Relaxed structures: Zn3S2Se

A uniaxial stress strained Zn3S2Se along [100]. Positive strain is tensile. Indices refer to the conventional cell of the ordered crystal (Cm). On the hexagonal axes of the simpler crystal in which S and Se aren't told apart, [100] is of the type <10-12>. The atoms and the rest of the lattice relaxed, so that the only stress is the imposed one.

Zn3S2Se (Cm), -0.8% uniaxial strain along [100], relaxed in r2SCAN (VASP):
{"group": "Cm", "cell": {"a": 14.255, "b": 3.877, "c": 9.261, "beta": 105.69}, "sites": [["S", "2a", 0.071, 0.5, 0.7593], ["S", "2a", 0.1806, 0, 0.4872], ["S", "2a", 0.2355, 0, 0.0982], ["S", "2a", 0.4015, 0.5, 0.4308], ["Se", "2a", 0.0144, 0.5, 0.1552], ["Se", "2a", 0.3457, 0.5, 0.8179], ["Zn", "2a", 0.0554, 0, 0.6091], ["Zn", "2a", 0.1172, 0, 0.2288], ["Zn", "2a", 0.2185, 0.5, 0.9493], ["Zn", "2a", 0.2754, 0.5, 0.5483], ["Zn", "2a", 0.3851, 0, 0.2818], ["Zn", "2a", 0.4495, 0, 0.8839]]}

Zn3S2Se (Cm), -0.8% uniaxial strain along [100], relaxed in PBEsol (VASP):
{"group": "Cm", "cell": {"a": 14.176, "b": 3.856, "c": 9.217, "beta": 105.7}, "sites": [["S", "2a", 0.0716, 0.5, 0.759], ["S", "2a", 0.1804, 0, 0.4872], ["S", "2a", 0.2354, 0, 0.0984], ["S", "2a", 0.4015, 0.5, 0.431], ["Se", "2a", 0.014, 0.5, 0.1547], ["Se", "2a", 0.3457, 0.5, 0.8178], ["Zn", "2a", 0.0554, 0, 0.6091], ["Zn", "2a", 0.117, 0, 0.229], ["Zn", "2a", 0.2188, 0.5, 0.9501], ["Zn", "2a", 0.2751, 0.5, 0.5483], ["Zn", "2a", 0.385, 0, 0.2823], ["Zn", "2a", 0.4501, 0, 0.8831]]}

Zn3S2Se (Cm), -1.6% uniaxial strain along [100], relaxed in r2SCAN (VASP):
{"group": "Cm", "cell": {"a": 14.14, "b": 3.884, "c": 9.29, "beta": 105.7}, "sites": [["S", "2a", 0.071, 0.5, 0.7585], ["S", "2a", 0.1807, 0, 0.487], ["S", "2a", 0.2352, 0, 0.0975], ["S", "2a", 0.4014, 0.5, 0.4301], ["Se", "2a", 0.0145, 0.5, 0.155], ["Se", "2a", 0.3459, 0.5, 0.8177], ["Zn", "2a", 0.0554, 0, 0.6095], ["Zn", "2a", 0.1172, 0, 0.2295], ["Zn", "2a", 0.2186, 0.5, 0.9499], ["Zn", "2a", 0.2754, 0.5, 0.5489], ["Zn", "2a", 0.385, 0, 0.2822], ["Zn", "2a", 0.4497, 0, 0.8844]]}

Zn3S2Se (Cm), -1.6% uniaxial strain along [100], relaxed in PBEsol (VASP):
{"group": "Cm", "cell": {"a": 14.062, "b": 3.863, "c": 9.246, "beta": 105.71}, "sites": [["S", "2a", 0.0715, 0.5, 0.7583], ["S", "2a", 0.1805, 0, 0.4869], ["S", "2a", 0.2353, 0, 0.0977], ["S", "2a", 0.4013, 0.5, 0.4304], ["Se", "2a", 0.0141, 0.5, 0.1544], ["Se", "2a", 0.3458, 0.5, 0.8175], ["Zn", "2a", 0.0554, 0, 0.6097], ["Zn", "2a", 0.1171, 0, 0.2295], ["Zn", "2a", 0.2188, 0.5, 0.9506], ["Zn", "2a", 0.2751, 0.5, 0.5487], ["Zn", "2a", 0.385, 0, 0.2828], ["Zn", "2a", 0.4501, 0, 0.8836]]}

Zn3S2Se (Cm), -2.4% uniaxial strain along [100], relaxed in r2SCAN (VASP):
{"group": "Cm", "cell": {"a": 14.025, "b": 3.891, "c": 9.32, "beta": 105.73}, "sites": [["S", "2a", 0.071, 0.5, 0.7575], ["S", "2a", 0.1812, 0, 0.4869], ["S", "2a", 0.2346, 0, 0.097], ["S", "2a", 0.4014, 0.5, 0.4292], ["Se", "2a", 0.0142, 0.5, 0.1543], ["Se", "2a", 0.346, 0.5, 0.8177], ["Zn", "2a", 0.0558, 0, 0.6096], ["Zn", "2a", 0.1166, 0, 0.2305], ["Zn", "2a", 0.2185, 0.5, 0.9509], ["Zn", "2a", 0.2759, 0.5, 0.5497], ["Zn", "2a", 0.3848, 0, 0.2823], ["Zn", "2a", 0.45, 0, 0.8842]]}

Zn3S2Se (Cm), -2.4% uniaxial strain along [100], relaxed in PBEsol (VASP):
{"group": "Cm", "cell": {"a": 13.948, "b": 3.871, "c": 9.274, "beta": 105.72}, "sites": [["S", "2a", 0.0714, 0.5, 0.7577], ["S", "2a", 0.1805, 0, 0.4867], ["S", "2a", 0.2352, 0, 0.0969], ["S", "2a", 0.4012, 0.5, 0.4297], ["Se", "2a", 0.0142, 0.5, 0.1541], ["Se", "2a", 0.3459, 0.5, 0.8171], ["Zn", "2a", 0.0554, 0, 0.6103], ["Zn", "2a", 0.1172, 0, 0.23], ["Zn", "2a", 0.2189, 0.5, 0.9511], ["Zn", "2a", 0.275, 0.5, 0.5491], ["Zn", "2a", 0.385, 0, 0.2833], ["Zn", "2a", 0.4501, 0, 0.884]]}

Zn3S2Se (Cm), -2.4% uniaxial strain along [100], other dimensions held, relaxed in r2SCAN (VASP):
{"group": "Cm", "cell": {"a": 14.025, "b": 3.871, "c": 9.215, "beta": 105.32}, "sites": [["S", "2a", 0.0715, 0.5, 0.7582], ["S", "2a", 0.181, 0, 0.4869], ["S", "2a", 0.2354, 0, 0.0976], ["S", "2a", 0.4017, 0.5, 0.4301], ["Se", "2a", 0.0144, 0.5, 0.1545], ["Se", "2a", 0.346, 0.5, 0.8176], ["Zn", "2a", 0.0555, 0, 0.6096], ["Zn", "2a", 0.1165, 0, 0.2296], ["Zn", "2a", 0.2184, 0.5, 0.9507], ["Zn", "2a", 0.2752, 0.5, 0.5488], ["Zn", "2a", 0.3847, 0, 0.2826], ["Zn", "2a", 0.4497, 0, 0.8839]]}

Zn3S2Se (Cm), -2.4% uniaxial strain along [100], other dimensions held, relaxed in PBEsol (VASP):
{"group": "Cm", "cell": {"a": 13.947, "b": 3.849, "c": 9.172, "beta": 105.34}, "sites": [["S", "2a", 0.0718, 0.5, 0.7579], ["S", "2a", 0.1807, 0, 0.487], ["S", "2a", 0.2355, 0, 0.0972], ["S", "2a", 0.4015, 0.5, 0.4301], ["Se", "2a", 0.0144, 0.5, 0.1544], ["Se", "2a", 0.3461, 0.5, 0.8174], ["Zn", "2a", 0.055, 0, 0.6098], ["Zn", "2a", 0.1171, 0, 0.2298], ["Zn", "2a", 0.2186, 0.5, 0.9507], ["Zn", "2a", 0.2748, 0.5, 0.5489], ["Zn", "2a", 0.3846, 0, 0.2829], ["Zn", "2a", 0.45, 0, 0.8838]]}
